Relaxed structures: CaIn2

In CaIn2, one Ca atom in 12 was replaced by Sc, Sr or La. All runs used one cell of 36 atoms, in which the atoms and the lattice relaxed.

CaIn2 (P63/mmc), relaxed in PBE (Quantum ESPRESSO):
{"group": "P6_3/mmc", "cell": {"a": 4.962, "c": 7.809}, "sites": [["Ca", "2b", 0, 0, 0.25], ["In", "4f", "1/3", "2/3", 0.048]]}

Sc substituting for Ca in CaIn2 (P63/mmc), 1 in 12, relaxed in PBE (Quantum ESPRESSO):
{"group": "P-62m", "cell": {"a": 8.595, "c": 15.428}, "sites": [["Ca", "1b", 0, 0, 0.5], ["Ca", "2c", "1/3", "2/3", 0], ["Ca", "2d", "1/3", "2/3", 0.5], ["Ca", "2e", 0, 0, 0.2451], ["Ca", "4h", "1/3", "2/3", 0.2495], ["In", "6i", 0, 0.3235, 0.0994], ["In", "6i", 0, 0.3339, 0.3978], ["In", "6i", 0, 0.6616, 0.1455], ["In", "6i", 0, 0.6676, 0.3499], ["Sc", "1a", 0, 0, 0]]}

Sr substituting for Ca in CaIn2 (P63/mmc), 1 in 12, relaxed in PBE (Quantum ESPRESSO):
{"group": "P-62m", "cell": {"a": 8.615, "c": 15.673}, "sites": [["Ca", "1b", 0, 0, 0.5], ["Ca", "2c", "1/3", "2/3", 0], ["Ca", "2d", "1/3", "2/3", 0.5], ["Ca", "2e", 0, 0, 0.2525], ["Ca", "4h", "1/3", "2/3", 0.2507], ["In", "6i", 0, 0.3332, 0.3994], ["In", "6i", 0, 0.3384, 0.1027], ["In", "6i", 0, 0.6663, 0.3517], ["In", "6i", 0, 0.6689, 0.1507], ["Sr", "1a", 0, 0, 0]]}

La substituting for Ca in CaIn2 (P63/mmc), 1 in 12, relaxed in PBE (Quantum ESPRESSO):
{"group": "P-62m", "cell": {"a": 8.635, "c": 15.535}, "sites": [["Ca", "1b", 0, 0, 0.5], ["Ca", "2c", "1/3", "2/3", 0], ["Ca", "2d", "1/3", "2/3", 0.5], ["Ca", "2e", 0, 0, 0.2524], ["Ca", "4h", "1/3", "2/3", 0.2512], ["In", "6i", 0, 0.3334, 0.3987], ["In", "6i", 0, 0.3374, 0.1028], ["In", "6i", 0, 0.6666, 0.3515], ["In", "6i", 0, 0.6687, 0.1487], ["La", "1a", 0, 0, 0]]}
